Relaxed structures: BaFeO3

In BaFeO3, one Fe atom in 8 was replaced by In or Sn. All runs used one cell of 40 atoms, in which the atoms and the lattice relaxed.

BaFeO3 (Pm-3m), spin-polarized, relaxed in r2SCAN+rVV10:
{"group": "Pm-3m", "cell": {"a": 3.923}, "sites": [["Ba", "1a", 0, 0, 0], ["Fe", "1b", 0.5, 0.5, 0.5], ["O", "3c", 0, 0.5, 0.5]]}

BaFeO3 (Pm-3m), spin-polarized, relaxed in HSE03:
{"group": "Pm-3m", "cell": {"a": 3.942}, "sites": [["Ba", "1a", 0, 0, 0], ["Fe", "1b", 0.5, 0.5, 0.5], ["O", "3c", 0, 0.5, 0.5]]}

In substituting for Fe in BaFeO3 (Pm-3m), 1 in 8, spin-polarized, relaxed in r2SCAN:
{"group": "Pm-3m", "cell": {"a": 7.935}, "sites": [["Ba", "8g", 0.2528, 0.2528, 0.2528], ["Fe", "1b", 0.5, 0.5, 0.5], ["Fe", "3c", 0, 0.5, 0.5], ["Fe", "3d", 0, 0, 0.5], ["In", "1a", 0, 0, 0], ["O", "6e", 0, 0, 0.2699], ["O", "6f", 0.2511, 0.5, 0.5], ["O", "12h", 0, 0.2552, 0.5]]}

In substituting for Fe in BaFeO3 (Pm-3m), 1 in 8, spin-polarized, relaxed in PBEsol:
{"group": "Pm-3m", "cell": {"a": 7.855}, "sites": [["Ba", "8g", 0.2536, 0.2536, 0.2536], ["Fe", "1b", 0.5, 0.5, 0.5], ["Fe", "3c", 0, 0.5, 0.5], ["Fe", "3d", 0, 0, 0.5], ["In", "1a", 0, 0, 0], ["O", "6e", 0, 0, 0.2705], ["O", "6f", 0.2532, 0.5, 0.5], ["O", "12h", 0, 0.2549, 0.5]]}

In substituting for Fe in BaFeO3 (Pm-3m), 1 in 8, spin-polarized, relaxed in r2SCAN+rVV10:
{"group": "Pm-3m", "cell": {"a": 7.906}, "sites": [["Ba", "8g", 0.2527, 0.2527, 0.2527], ["Fe", "1b", 0.5, 0.5, 0.5], ["Fe", "3c", 0, 0.5, 0.5], ["Fe", "3d", 0, 0, 0.5], ["In", "1a", 0, 0, 0], ["O", "6e", 0, 0, 0.2697], ["O", "6f", 0.2512, 0.5, 0.5], ["O", "12h", 0, 0.2548, 0.5]]}

In substituting for Fe in BaFeO3 (Pm-3m), 1 in 8, spin-polarized, relaxed in HSE03:
{"group": "Pm-3m", "cell": {"a": 7.943}, "sites": [["Ba", "8g", 0.253, 0.253, 0.253], ["Fe", "1b", 0.5, 0.5, 0.5], ["Fe", "3c", 0, 0.5, 0.5], ["Fe", "3d", 0, 0, 0.5], ["In", "1a", 0, 0, 0], ["O", "6e", 0, 0, 0.2706], ["O", "6f", 0.2517, 0.5, 0.5], ["O", "12h", 0, 0.2569, 0.5]]}

In substituting for Fe in BaFeO3 (Pm-3m), 1 in 8, spin-polarized, relaxed in HSE06:
{"group": "Pm-3m", "cell": {"a": 7.938}, "sites": [["Ba", "8g", 0.2532, 0.2532, 0.2532], ["Fe", "1b", 0.5, 0.5, 0.5], ["Fe", "3c", 0, 0.5, 0.5], ["Fe", "3d", 0, 0, 0.5], ["In", "1a", 0, 0, 0], ["O", "6e", 0, 0, 0.2707], ["O", "6f", 0.2525, 0.5, 0.5], ["O", "12h", 0, 0.2578, 0.5]]}

Sn substituting for Fe in BaFeO3 (Pm-3m), 1 in 8, spin-polarized, relaxed in r2SCAN:
{"group": "Pm-3m", "cell": {"a": 7.935}, "sites": [["Ba", "8g", 0.2535, 0.2535, 0.2535], ["Fe", "1b", 0.5, 0.5, 0.5], ["Fe", "3c", 0, 0.5, 0.5], ["Fe", "3d", 0, 0, 0.5], ["O", "6e", 0, 0, 0.2603], ["O", "6f", 0.2519, 0.5, 0.5], ["O", "12h", 0, 0.2576, 0.5], ["Sn", "1a", 0, 0, 0]]}

Sn substituting for Fe in BaFeO3 (Pm-3m), 1 in 8, spin-polarized, relaxed in PBEsol:
{"group": "Pm-3m", "cell": {"a": 7.839}, "sites": [["Ba", "8g", 0.2544, 0.2544, 0.2544], ["Fe", "1b", 0.5, 0.5, 0.5], ["Fe", "3c", 0, 0.5, 0.5], ["Fe", "3d", 0, 0, 0.5], ["O", "6e", 0, 0, 0.2623], ["O", "6f", 0.252, 0.5, 0.5], ["O", "12h", 0, 0.253, 0.5], ["Sn", "1a", 0, 0, 0]]}

Sn substituting for Fe in BaFeO3 (Pm-3m), 1 in 8, spin-polarized, relaxed in r2SCAN+rVV10:
{"group": "Pm-3m", "cell": {"a": 7.908}, "sites": [["Ba", "8g", 0.2535, 0.2535, 0.2535], ["Fe", "1b", 0.5, 0.5, 0.5], ["Fe", "3c", 0, 0.5, 0.5], ["Fe", "3d", 0, 0, 0.5], ["O", "6e", 0, 0, 0.2603], ["O", "6f", 0.2521, 0.5, 0.5], ["O", "12h", 0, 0.257, 0.5], ["Sn", "1a", 0, 0, 0]]}

Sn substituting for Fe in BaFeO3 (Pm-3m), 1 in 8, spin-polarized, relaxed in HSE03:
{"group": "Pm-3m", "cell": {"a": 7.942}, "sites": [["Ba", "8g", 0.2534, 0.2534, 0.2534], ["Fe", "1b", 0.5, 0.5, 0.5], ["Fe", "3c", 0, 0.5, 0.5], ["Fe", "3d", 0, 0, 0.5], ["O", "6e", 0, 0, 0.2598], ["O", "6f", 0.2553, 0.5, 0.5], ["O", "12h", 0, 0.2615, 0.5], ["Sn", "1a", 0, 0, 0]]}

Sn substituting for Fe in BaFeO3 (Pm-3m), 1 in 8, spin-polarized, relaxed in HSE06:
{"group": "Pm-3m", "cell": {"a": 7.937}, "sites": [["Ba", "8g", 0.2532, 0.2532, 0.2532], ["Fe", "1b", 0.5, 0.5, 0.5], ["Fe", "3c", 0, 0.5, 0.5], ["Fe", "3d", 0, 0, 0.5], ["O", "6e", 0, 0, 0.2598], ["O", "6f", 0.2548, 0.5, 0.5], ["O", "12h", 0, 0.2624, 0.5], ["Sn", "1a", 0, 0, 0]]}
